Relaxed structures: CaLaZn

A uniaxial stress strained CaLaZn along [100]. Positive strain is tensile. The atoms and the rest of the lattice relaxed, so that the only stress is the imposed one.

CaLaZn (I4mm), relaxed in vdW-DF-C09 (SIESTA):
{"group": "I4mm", "cell": {"a": 3.612, "c": 13.114}, "sites": [["Ca", "2a", 0, 0, 0.0012], ["La", "2a", 0, 0, 0.7252], ["Zn", "2a", 0, 0, 0.3662]]}

CaLaZn (I4mm), -1.6% uniaxial strain along [100], relaxed in r2SCAN (VASP):
{"group": "Imm2", "cell": {"a": 3.607, "b": 3.671, "c": 13.783}, "sites": [["Ca", "2a", 0, 0, 0.9977], ["La", "2a", 0, 0, 0.7302], ["Zn", "2a", 0, 0, 0.3647]]}

CaLaZn (I4mm), -1.6% uniaxial strain along [100], relaxed in PBEsol (VASP):
{"group": "Imm2", "cell": {"a": 3.55, "b": 3.614, "c": 13.446}, "sites": [["Ca", "2a", 0, 0, 0.9999], ["La", "2a", 0, 0, 0.7282], ["Zn", "2a", 0, 0, 0.3646]]}

CaLaZn (I4mm), -1.6% uniaxial strain along [100], relaxed in vdW-DF-C09 (SIESTA):
{"group": "Imm2", "cell": {"a": 3.554, "b": 3.625, "c": 13.19}, "sites": [["Ca", "2a", 0, 0, 0.0014], ["La", "2a", 0, 0, 0.7252], ["Zn", "2a", 0, 0, 0.3661]]}

CaLaZn (I4mm), -0.8% uniaxial strain along [100], relaxed in r2SCAN (VASP):
{"group": "Imm2", "cell": {"a": 3.636, "b": 3.668, "c": 13.742}, "sites": [["Ca", "2a", 0, 0, 0.9977], ["La", "2a", 0, 0, 0.7303], ["Zn", "2a", 0, 0, 0.3647]]}

CaLaZn (I4mm), -0.8% uniaxial strain along [100], relaxed in PBEsol (VASP):
{"group": "Imm2", "cell": {"a": 3.579, "b": 3.611, "c": 13.401}, "sites": [["Ca", "2a", 0, 0, 0.9998], ["La", "2a", 0, 0, 0.7283], ["Zn", "2a", 0, 0, 0.3645]]}

CaLaZn (I4mm), -0.8% uniaxial strain along [100], relaxed in vdW-DF-C09 (SIESTA):
{"group": "Imm2", "cell": {"a": 3.583, "b": 3.62, "c": 13.145}, "sites": [["Ca", "2a", 0, 0, 0.0013], ["La", "2a", 0, 0, 0.7252], ["Zn", "2a", 0, 0, 0.3662]]}

CaLaZn (I4mm), +0.8% uniaxial strain along [100], relaxed in r2SCAN (VASP):
{"group": "Imm2", "cell": {"a": 3.664, "b": 3.695, "c": 13.652}, "sites": [["Ca", "2a", 0, 0, 0.0024], ["La", "2a", 0, 0, 0.2696], ["Zn", "2a", 0, 0, 0.6354]]}

CaLaZn (I4mm), +0.8% uniaxial strain along [100], relaxed in PBEsol (VASP):
{"group": "Imm2", "cell": {"a": 3.605, "b": 3.637, "c": 13.313}, "sites": [["Ca", "2a", 0, 0, 0.0002], ["La", "2a", 0, 0, 0.2716], ["Zn", "2a", 0, 0, 0.6356]]}

CaLaZn (I4mm), +0.8% uniaxial strain along [100], relaxed in vdW-DF-C09 (SIESTA):
{"group": "Imm2", "cell": {"a": 3.604, "b": 3.641, "c": 13.082}, "sites": [["Ca", "2a", 0, 0, 0.9989], ["La", "2a", 0, 0, 0.2747], ["Zn", "2a", 0, 0, 0.6338]]}

CaLaZn (I4mm), +1.6% uniaxial strain along [100], relaxed in r2SCAN (VASP):
{"group": "Imm2", "cell": {"a": 3.661, "b": 3.724, "c": 13.608}, "sites": [["Ca", "2a", 0, 0, 0.0024], ["La", "2a", 0, 0, 0.2695], ["Zn", "2a", 0, 0, 0.6355]]}

CaLaZn (I4mm), +1.6% uniaxial strain along [100], relaxed in PBEsol (VASP):
{"group": "Imm2", "cell": {"a": 3.601, "b": 3.666, "c": 13.269}, "sites": [["Ca", "2a", 0, 0, 0.0002], ["La", "2a", 0, 0, 0.2715], ["Zn", "2a", 0, 0, 0.6357]]}

CaLaZn (I4mm), +1.6% uniaxial strain along [100], relaxed in vdW-DF-C09 (SIESTA):
{"group": "Imm2", "cell": {"a": 3.598, "b": 3.67, "c": 13.047}, "sites": [["Ca", "2a", 0, 0, 0.999], ["La", "2a", 0, 0, 0.2746], ["Zn", "2a", 0, 0, 0.6339]]}

CaLaZn (I4mm), +1.6% uniaxial strain along [100], other dimensions held, relaxed in r2SCAN (VASP):
{"group": "Imm2", "cell": {"a": 3.665, "b": 3.724, "c": 13.696}, "sites": [["Ca", "2a", 0, 0, 0.0025], ["La", "2a", 0, 0, 0.2691], ["Zn", "2a", 0, 0, 0.6357]]}

CaLaZn (I4mm), +1.6% uniaxial strain along [100], other dimensions held, relaxed in PBEsol (VASP):
{"group": "Imm2", "cell": {"a": 3.608, "b": 3.666, "c": 13.357}, "sites": [["Ca", "2a", 0, 0, 0.0004], ["La", "2a", 0, 0, 0.2711], ["Zn", "2a", 0, 0, 0.6359]]}

CaLaZn (I4mm), +1.6% uniaxial strain along [100], other dimensions held, relaxed in vdW-DF-C09 (SIESTA):
{"group": "Imm2", "cell": {"a": 3.612, "b": 3.67, "c": 13.114}, "sites": [["Ca", "2a", 0, 0, 0.999], ["La", "2a", 0, 0, 0.2743], ["Zn", "2a", 0, 0, 0.6341]]}
